Crystal record: Mg2Hf2AsP3 (Pm)

This crystal was derived from MgHfAs2 (R-3m) by replacing 75% of the As by P in an ordered pattern.

The DFT code relaxed the cell in r2SCAN, with the DFT code's soft PAW datasets, plane waves to 500 eV, Gaussian smearing of 0.1 eV. A copy was also relaxed with the hybrid HSE06, PBEsol and the machine-learned potential PET-OMat-S.

Computing times, on virtual CPUs of a shared AMD EPYC server
Method | k-points | One run
r2SCAN | 9×6×6 | 2.8 min on 1 CPU
PBEsol | 9×6×6 | 91 s on 1 CPU
HSE06 | 7×5×5 | 76 s on 4 CPUs
PET-OMat-S | n/a | under 1 s on 1 CPU
One run is the wall time to compute the 8-atom cell from scratch, at fixed geometry with those k-points, plus any analysis of its bands, orbitals and charges, which differs between methods.

The formation energy's elemental references include orthorhombic P. HSE06 tends to make a metal's bands too wide and its moments too large, so a GGA is often nearer to measurement. The density of states is a broadened average over interpolated bands, and can be 20% or more from the value at the Fermi level itself.

Monoclinic, Pm (No. 6), with a = 6.518 Å, b = 3.761 Å, c = 6.622 Å, β = 109.1°
Mg 1a (0.995, 0, 0.002), 1b (0.508, 1/2, 0.006)
P 1b (0.252, 1/2, 0.258), 1a (0.753, 0, 0.257), 1b (0.746, 1/2, 0.738)
As 1a (0.249, 0, 0.750)
Hf 1a (0.501, 0, 0.497), 1b (0.996, 1/2, 0.493)

Property | Method and value
Formation energy (eV/atom) | r2SCAN gives −1.026, HSE06 gives −0.997, PBEsol gives −0.883, PET-OMat-S gives −0.865
Volume per atom (Å³) | r2SCAN gives 19.17, HSE06 gives 19.15, PBEsol gives 18.69, PET-OMat-S gives 19.33
Bulk modulus (GPa) | PBEsol gives 93, PET-OMat-S gives 86
Density of states within 0.4 eV of E_F (states/eV per atom) | r2SCAN gives 0.14, HSE06 gives 0.10, PBEsol gives 0.19
Shear modulus (GPa) | PBEsol gives 51, PET-OMat-S gives 50
Debye temperature from elasticity (K) | PBEsol gives 355, PET-OMat-S gives 351

It has no band gap in r2SCAN, and the states at the Fermi level are mainly Hf d and P p. It has none in HSE06 either.

At 0 K, r2SCAN finds no imaginary vibration at the zone centre. Its r2SCAN energy of mixing from MgHfAs2 and MgHfP2 in the R-3m structure is +4 meV/atom.